Relaxed structures: ZrVSe4

One point defect at a time was put into ZrVSe4: Se vacancy (site 1 of 4); Se vacancy (site 4 of 4); V interstitial. The perfect cell has 24 atoms. Its lattice was held, and the atoms relaxed.

A neutral Se vacancy (site 1 of 4) in ZrVSe4 (Pc), 24-atom cell, spin-polarized, relaxed in PBEsol:
23
Lattice="5.1756 0 6.4477 -6.2382 6.3217 0.0065 -6.2382 -6.3217 0.0065" pbc="T T T"
Se -3.592 -3.327 0.022
Se -9.043 0.015 0.038
Se -2.544 0.169 0.031
Se -6.921 -2.594 0.938
Se -6.91 3.681 1.003
Zr -4.544 -1.149 1.302
Zr -4.648 5.117 1.483
Se 0.08 0.748 1.991
V -8.367 1.948 1.953
V -2.069 2.061 1.952
Se -6.326 0.476 2.252
Se -3.969 -3.05 3.198
Se -3.993 3.217 3.215
Se -3.056 -0.079 3.286
Se -9.355 -0.196 3.403
Se -1.127 2.881 4.176
Se -1.203 -3.813 4.262
Zr -5.111 1.248 4.435
Zr 1.053 1.189 4.534
V -2.66 -1.958 5.184
Se -0.543 -0.613 5.347
V -2.83 4.247 5.277
Se 1.651 3.094 6.423

A neutral Se vacancy (site 4 of 4) in ZrVSe4 (Pc), 24-atom cell, spin-polarized, relaxed in PBEsol:
23
Lattice="5.1756 0 6.4477 -6.2382 6.3217 0.0065 -6.2382 -6.3217 0.0065" pbc="T T T"
Se -3.606 3.112 0.014
Se -8.795 0.075 0.128
Se -2.69 0.124 0.109
Se -6.9 -2.82 0.791
Se -6.955 3.706 1.041
Zr -4.649 -1.255 1.355
Zr -4.671 5.214 1.386
V -8.352 1.907 1.796
V -2.208 2.004 1.978
Se -6.229 0.623 2.163
Se -0.007 0.742 2.152
Se -3.749 -3.159 3.263
Se -3.027 -0.181 3.256
Se -4.096 3.306 3.262
Se -9.375 -0.047 3.372
Se -1.208 2.758 4.165
Zr -4.965 1.058 4.482
Zr 0.995 1.202 4.594
V -2.672 4.388 5.227
V -2.793 -1.83 5.296
Se -0.486 -0.851 5.273
Se -6.796 -0.459 5.43
Se 1.678 -3.317 6.373

A neutral V interstitial in ZrVSe4 (Pc), 24-atom cell, spin-polarized, relaxed in PBEsol:
25
Lattice="5.1756 0 6.4477 -6.2382 6.3217 0.0065 -6.2382 -6.3217 0.0065" pbc="T T T"
Se -3.509 -3.348 0.012
Se -2.442 0.221 0.045
Se -3.417 3.069 0.014
Se -8.895 0.075 0.056
Se -6.806 -2.641 0.892
Se -6.947 3.662 1.037
Zr -4.42 -1.167 1.173
Zr -4.645 5.065 1.382
V -8.362 1.903 1.979
V -2.047 1.998 2.007
Se -6.198 0.573 2.115
Se 0.148 0.737 2.089
V -6.718 -1.732 3.17
Se -4.04 3.226 3.247
Se -4.312 -2.815 3.336
Se -9.264 -0.217 3.255
Se -3.085 -0.036 3.262
Se -1.319 -3.689 4.195
Se -1.245 2.571 4.334
Zr -5.211 1.176 4.528
Zr 1.188 1.168 4.542
V -2.696 -1.857 5.15
Se -0.429 -0.661 5.281
V -2.76 4.358 5.29
Se -6.782 -0.7 5.419
